Relaxed structures: In3GaTe4

Biaxial strain was applied to a sheet of In3GaTe4 in its plane. Positive strain is tensile. Only the atoms relaxed in the strained cells.

A sheet of In3GaTe4, -3% biaxial strain in its plane, relaxed in PBE (GPAW):
8
Lattice="0 4.1737 0 -7.2329 0 0 0 0 18.6547" pbc="T T F"
Te -3.695 2.087 6.478
Te -7.155 0 6.621
Ga -5.982 2.087 7.885
In -2.449 0 7.952
In -5.986 2.087 10.54
In -2.435 0 10.735
Te -7.178 0 12.051
Te -3.661 2.087 12.187

A sheet of In3GaTe4, -1.5% biaxial strain in its plane, relaxed in PBE (GPAW):
8
Lattice="0 4.2383 0 -7.3447 0 0 0 0 18.6547" pbc="T T F"
Te -3.76 2.119 6.512
Te -7.257 0 6.648
In -2.48 0 7.939
Ga -6.08 2.119 7.895
In -6.085 2.119 10.552
In -2.467 0 10.728
Te -7.295 0 12.028
Te -3.712 2.119 12.147
